Trigonal ErZr4Fe5Sn5 from first principles

The starting structure is that of ScZr4Ni5Sn5 (R3m), with Sc replaced by Er, and Ni replaced by Fe.

VASP relaxed the atoms and the lattice in PBE, with PBE PAW potentials (Fe_pv, Zr_sv, Sn_d, Er_3), a 520 eV cutoff, Gaussian smearing of 0.1 eV and 7×7×7 k-points along the computed cell's own vectors. The spins are collinear and spin–orbit coupling is left out, so no moment has an orbital part. An atom's moment is the part within a sphere round it, so the atoms' moments needn't add up to the cell's. In a test, such moments on V to Ni lay typically 0.2 to 0.4 μB from measured ordered moments. In a test, a search of spin orders like the one below ended with antiparallel spins for three in four known antiferromagnets, and with parallel ones for seven in eight ferromagnets.

Computing times, on virtual CPUs of a shared Intel Xeon server
Method | k-points | Work | Runs | Total CPU time
PBE (VASP) | 7×7×7 | 1 cell of 15 atoms, relaxed | 5 | 14 h
A total includes any relaxation, mostly from another method's geometry, and further runs for band edges, spin states, other properties or references, whose cells and meshes can differ.

The 4f electrons of Er are frozen in the core, as in Er³⁺, so no computed moment includes theirs. By Hund's rules the free ion has 9 μB, from spin and orbit together, and a crystal's field can lower that. The PBE formation energy is against the pure elements, each relaxed by the same method, and has no fitted corrections. In a test on known compounds, such values lay typically 0.05 eV per atom from measured enthalpies, and over 0.18 in one case of ten. It doesn't show whether the crystal is stable against other compounds.

Net spin moment of the 15-atom cell, without the 4f electrons of Er: PBE gives 10.10 μB
Formation energy: PBE gives −0.172 eV/atom
Volume: PBE gives 20.79 Å³ per atom

In PBE the state given has parallel spins, and no gap or one of under 0.1 eV. Its spins started with sizes of 3 μB on Fe. The crystal was first relaxed from a start with parallel spins, and two other patterns of signs were then tried at that geometry. The first state is the one given. The nearest other had antiparallel spins that don't cancel, with a net moment of 5.62 μB for this cell, and lay 5 meV per atom of Fe above it. So small a difference leaves the true order open. The relaxation kept the symmetry of the atoms and their starting spins. Any distortions of under 0.02 Å were then averaged out.

The crystal is trigonal (R3m). Its 15-atom cell in extended XYZ format, in Å:
15
Lattice="-4.4435 0 0 2.2217 -3.8482 0 2.2217 1.2827 18.237" pbc="T T T"
Fe 0 0 0.113
Fe -2.222 -1.283 3.702
Fe 0 -2.565 7.281
Fe 0 0 10.865
Fe 2.222 -1.283 14.443
Zr -2.222 -1.283 1.015
Zr 0 -2.565 4.583
Zr 0 0 8.177
Zr 2.222 -1.283 11.755
Sn 2.222 -1.283 17.445
Sn 0 -2.565 9.98
Sn 0 0 13.558
Sn 0 0 2.804
Sn -2.222 -1.283 6.394
Er 0 -2.565 15.542

Spin moments in μB, without the 4f electrons of Er, in the same order of atoms:
PBE: 1.93 1.71 1.75 1.73 2.14 −0.10 −0.09 −0.09 −0.11 0.04 0.04 0.04 0.04 0.04 0.20